Relaxed structures: Pd3In2S2

In Pd3In2S2, one S atom in 8 was replaced by N, O or Se. All runs used one cell of 28 atoms, in which the atoms and the lattice relaxed.

Pd3In2S2 (R-3m), relaxed in SG4 (VASP):
{"group": "R-3m", "cell": {"a": 5.697, "c": 13.61}, "sites": [["In", "3a", 0, 0, 0], ["In", "3b", 0, 0, 0.5], ["Pd", "9d", 0, 0.5, 0.5], ["S", "6c", 0, 0, 0.2874]]}

Pd3In2S2 (R-3m), relaxed in r2SCAN+rVV10 (our DFT code):
{"group": "R-3m", "cell": {"a": 5.753, "c": 13.606}, "sites": [["In", "3a", 0, 0, 0], ["In", "3b", 0, 0, 0.5], ["Pd", "9d", 0, 0.5, 0.5], ["S", "6c", 0, 0, 0.2874]]}

Pd3In2S2 (R-3m), relaxed in HSE06 (our DFT code):
{"group": "R-3m", "cell": {"a": 5.811, "c": 13.615}, "sites": [["In", "3a", 0, 0, 0], ["In", "3b", 0, 0, 0.5], ["Pd", "9d", 0, 0.5, 0.5], ["S", "6c", 0, 0, 0.2841]]}

N substituting for S in Pd3In2S2 (R-3m), 1 in 8, relaxed in r2SCAN (our DFT code):
{"group": "R3m", "cell": {"a": 11.533, "c": 13.553}, "sites": [["In", "3a", 0, 0, 0.561], ["In", "3a", 0, 0, 0.9947], ["In", "9b", 0.0132, 0.5066, 0.9997], ["In", "9b", 0.1672, 0.3343, 0.8269], ["N", "3a", 0, 0, 0.7252], ["Pd", "9b", 0.0834, 0.1668, 0.1621], ["Pd", "9b", 0.1586, 0.0793, 0.8204], ["Pd", "18c", 0.001, 0.2497, 0.503], ["S", "3a", 0, 0, 0.2842], ["S", "9b", 0.1704, 0.3408, 0.0466], ["S", "9b", 0.1737, 0.3473, 0.6167]]}

N substituting for S in Pd3In2S2 (R-3m), 1 in 8, relaxed in PBEsol (our DFT code):
{"group": "R3m", "cell": {"a": 11.389, "c": 13.487}, "sites": [["In", "3a", 0, 0, 0.5603], ["In", "3a", 0, 0, 0.9947], ["In", "9b", 0.0122, 0.5061, 0.9994], ["In", "9b", 0.1672, 0.3344, 0.828], ["N", "3a", 0, 0, 0.7253], ["Pd", "9b", 0.0834, 0.1669, 0.162], ["Pd", "9b", 0.1595, 0.0797, 0.8211], ["Pd", "18c", 0.001, 0.2495, 0.5024], ["S", "3a", 0, 0, 0.2852], ["S", "9b", 0.1704, 0.3408, 0.0454], ["S", "9b", 0.1736, 0.3471, 0.6174]]}

N substituting for S in Pd3In2S2 (R-3m), 1 in 8, relaxed in SG4 (VASP):
{"group": "R3m", "cell": {"a": 11.343, "c": 13.504}, "sites": [["In", "3a", 0, 0, 0.5607], ["In", "3a", 0, 0, 0.9945], ["In", "9b", 0.0127, 0.5063, 0.9993], ["In", "9b", 0.1672, 0.3344, 0.8284], ["N", "3a", 0, 0, 0.7254], ["Pd", "9b", 0.0834, 0.1668, 0.1618], ["Pd", "9b", 0.1598, 0.0799, 0.8212], ["Pd", "18c", 0.0009, 0.2494, 0.5023], ["S", "3a", 0, 0, 0.2856], ["S", "9b", 0.1704, 0.3407, 0.0449], ["S", "9b", 0.1734, 0.3468, 0.6178]]}

N substituting for S in Pd3In2S2 (R-3m), 1 in 8, relaxed in r2SCAN+rVV10 (our DFT code):
{"group": "R3m", "cell": {"a": 11.447, "c": 13.498}, "sites": [["In", "3a", 0, 0, 0.5596], ["In", "3a", 0, 0, 0.9945], ["In", "9b", 0.013, 0.5065, 0.9996], ["In", "9b", 0.1671, 0.3341, 0.8275], ["N", "3a", 0, 0, 0.7242], ["Pd", "9b", 0.0833, 0.1667, 0.162], ["Pd", "9b", 0.1592, 0.0796, 0.8203], ["Pd", "18c", 0.0009, 0.2495, 0.5029], ["S", "3a", 0, 0, 0.2859], ["S", "9b", 0.1704, 0.3407, 0.0452], ["S", "9b", 0.1736, 0.3472, 0.618]]}

N substituting for S in Pd3In2S2 (R-3m), 1 in 8, relaxed in HSE06 (our DFT code):
{"group": "R3m", "cell": {"a": 11.547, "c": 13.535}, "sites": [["In", "3a", 0, 0, 0.5653], ["In", "3a", 0, 0, 0.9947], ["In", "9b", 0.015, 0.5075, 0.9995], ["In", "9b", 0.1671, 0.3342, 0.8254], ["N", "3a", 0, 0, 0.7281], ["Pd", "9b", 0.0834, 0.1668, 0.1613], ["Pd", "9b", 0.1582, 0.0791, 0.8214], ["Pd", "18c", 0.0009, 0.25, 0.5029], ["S", "3a", 0, 0, 0.2813], ["S", "9b", 0.1705, 0.341, 0.0485], ["S", "9b", 0.1734, 0.3467, 0.6149]]}

O substituting for S in Pd3In2S2 (R-3m), 1 in 8, relaxed in r2SCAN (our DFT code):
{"group": "R3m", "cell": {"a": 11.562, "c": 13.506}, "sites": [["In", "3a", 0, 0, 0.5563], ["In", "3a", 0, 0, 0.9927], ["In", "9b", 0.0194, 0.5097, 0.0006], ["In", "9b", 0.1668, 0.3336, 0.8283], ["O", "3a", 0, 0, 0.7179], ["Pd", "9b", 0.0831, 0.1663, 0.1603], ["Pd", "9b", 0.1628, 0.0814, 0.8229], ["Pd", "18c", 0.0837, 0.417, 0.171], ["S", "3a", 0, 0, 0.2833], ["S", "9b", 0.1705, 0.341, 0.0462], ["S", "9b", 0.1744, 0.3489, 0.6164]]}

O substituting for S in Pd3In2S2 (R-3m), 1 in 8, relaxed in PBEsol (our DFT code):
{"group": "R3m", "cell": {"a": 11.412, "c": 13.447}, "sites": [["In", "3a", 0, 0, 0.5539], ["In", "3a", 0, 0, 0.9931], ["In", "9b", 0.0175, 0.5088, 0.0004], ["In", "9b", 0.1668, 0.3336, 0.8289], ["O", "3a", 0, 0, 0.7182], ["Pd", "9b", 0.0833, 0.1665, 0.1606], ["Pd", "9b", 0.1631, 0.0815, 0.8231], ["Pd", "18c", 0.0001, 0.2495, 0.504], ["S", "3a", 0, 0, 0.2845], ["S", "9b", 0.1705, 0.341, 0.0452], ["S", "9b", 0.1746, 0.3492, 0.6173]]}

O substituting for S in Pd3In2S2 (R-3m), 1 in 8, relaxed in SG4 (VASP):
{"group": "R3m", "cell": {"a": 11.366, "c": 13.468}, "sites": [["In", "3a", 0, 0, 0.5539], ["In", "3a", 0, 0, 0.9928], ["In", "9b", 0.0181, 0.5091, 0.0003], ["In", "9b", 0.1668, 0.3336, 0.8293], ["O", "3a", 0, 0, 0.7179], ["Pd", "9b", 0.0832, 0.1665, 0.1604], ["Pd", "9b", 0.1634, 0.0817, 0.8231], ["Pd", "18c", 0.0001, 0.2494, 0.5039], ["S", "3a", 0, 0, 0.2849], ["S", "9b", 0.1705, 0.3411, 0.0448], ["S", "9b", 0.1746, 0.3492, 0.6178]]}

O substituting for S in Pd3In2S2 (R-3m), 1 in 8, relaxed in r2SCAN+rVV10 (our DFT code):
{"group": "R3m", "cell": {"a": 11.469, "c": 13.457}, "sites": [["In", "3a", 0, 0, 0.5548], ["In", "3a", 0, 0, 0.9925], ["In", "9b", 0.0192, 0.5096, 0.0007], ["In", "9b", 0.1667, 0.3334, 0.8285], ["O", "3a", 0, 0, 0.7166], ["Pd", "9b", 0.0831, 0.1662, 0.1603], ["Pd", "9b", 0.1631, 0.0816, 0.8224], ["Pd", "18c", 0.0839, 0.4171, 0.1712], ["S", "3a", 0, 0, 0.285], ["S", "9b", 0.1706, 0.3412, 0.0449], ["S", "9b", 0.1747, 0.3494, 0.6178]]}

O substituting for S in Pd3In2S2 (R-3m), 1 in 8, relaxed in HSE06 (our DFT code):
{"group": "R3m", "cell": {"a": 11.589, "c": 13.475}, "sites": [["In", "3a", 0, 0, 0.5598], ["In", "3a", 0, 0, 0.9922], ["In", "9b", 0.0225, 0.5112, 0.0006], ["In", "9b", 0.167, 0.334, 0.8285], ["O", "3a", 0, 0, 0.7204], ["Pd", "9b", 0.0831, 0.1661, 0.1597], ["Pd", "9b", 0.1628, 0.0814, 0.823], ["Pd", "18c", 0.0835, 0.4167, 0.1709], ["S", "3a", 0, 0, 0.2806], ["S", "9b", 0.1706, 0.3413, 0.0478], ["S", "9b", 0.1744, 0.3488, 0.6143]]}

Se substituting for S in Pd3In2S2 (R-3m), 1 in 8, relaxed in r2SCAN (our DFT code):
{"group": "R3m", "cell": {"a": 11.594, "c": 13.745}, "sites": [["In", "3a", 0, 0, 0.0015], ["In", "3a", 0, 0, 0.4866], ["In", "9b", 0.001, 0.5005, 0.5013], ["In", "9b", 0.1684, 0.3369, 0.3336], ["Pd", "9b", 0.0837, 0.1674, 0.1672], ["Pd", "9b", 0.1682, 0.0841, 0.8376], ["Pd", "18c", 0, 0.2495, 0.4994], ["S", "3a", 0, 0, 0.2845], ["S", "9b", 0.0007, 0.5003, 0.7143], ["S", "9b", 0.0041, 0.502, 0.2869], ["Se", "3a", 0, 0, 0.7084]]}

Se substituting for S in Pd3In2S2 (R-3m), 1 in 8, relaxed in PBEsol (our DFT code):
{"group": "R3m", "cell": {"a": 11.434, "c": 13.682}, "sites": [["In", "3a", 0, 0, 0.0014], ["In", "3a", 0, 0, 0.4867], ["In", "9b", 0.001, 0.5005, 0.501], ["In", "9b", 0.1682, 0.3364, 0.3338], ["Pd", "9b", 0.0837, 0.1673, 0.1672], ["Pd", "9b", 0.1682, 0.0841, 0.8375], ["Pd", "18c", 0.0838, 0.4171, 0.1662], ["S", "3a", 0, 0, 0.2854], ["S", "9b", 0.0006, 0.5003, 0.7134], ["S", "9b", 0.0041, 0.5021, 0.2881], ["Se", "3a", 0, 0, 0.7067]]}

Se substituting for S in Pd3In2S2 (R-3m), 1 in 8, relaxed in SG4 (VASP):
{"group": "R3m", "cell": {"a": 11.386, "c": 13.697}, "sites": [["In", "3a", 0, 0, 0.0014], ["In", "3a", 0, 0, 0.4865], ["In", "9b", 0.001, 0.5005, 0.5008], ["In", "9b", 0.1682, 0.3365, 0.3338], ["Pd", "9b", 0.0837, 0.1673, 0.1672], ["Pd", "9b", 0.1681, 0.0841, 0.8374], ["Pd", "18c", 0.0838, 0.4171, 0.1663], ["S", "3a", 0, 0, 0.2859], ["S", "9b", 0.0006, 0.5003, 0.713], ["S", "9b", 0.0041, 0.502, 0.2885], ["Se", "3a", 0, 0, 0.7059]]}

Se substituting for S in Pd3In2S2 (R-3m), 1 in 8, relaxed in r2SCAN+rVV10 (our DFT code):
{"group": "R3m", "cell": {"a": 11.501, "c": 13.696}, "sites": [["In", "3a", 0, 0, 0.0015], ["In", "3a", 0, 0, 0.487], ["In", "9b", 0.0008, 0.5004, 0.5011], ["In", "9b", 0.1683, 0.3366, 0.3336], ["Pd", "9b", 0.0837, 0.1674, 0.1672], ["Pd", "9b", 0.1681, 0.0841, 0.8376], ["Pd", "18c", 0.0001, 0.2496, 0.4994], ["S", "3a", 0, 0, 0.2857], ["S", "9b", 0.0006, 0.5003, 0.7129], ["S", "9b", 0.004, 0.502, 0.2883], ["Se", "3a", 0, 0, 0.7071]]}

Se substituting for S in Pd3In2S2 (R-3m), 1 in 8, relaxed in HSE06 (our DFT code):
{"group": "R3m", "cell": {"a": 11.62, "c": 13.7}, "sites": [["In", "3a", 0, 0, 0.0016], ["In", "3a", 0, 0, 0.4847], ["In", "9b", 0.0013, 0.5007, 0.5014], ["In", "9b", 0.1692, 0.3383, 0.3337], ["Pd", "9b", 0.0838, 0.1675, 0.1674], ["Pd", "9b", 0.1684, 0.0842, 0.8378], ["Pd", "18c", 0.0001, 0.2493, 0.4993], ["S", "3a", 0, 0, 0.2826], ["S", "9b", 0.0007, 0.5003, 0.7163], ["S", "9b", 0.0045, 0.5023, 0.2851], ["Se", "3a", 0, 0, 0.7105]]}
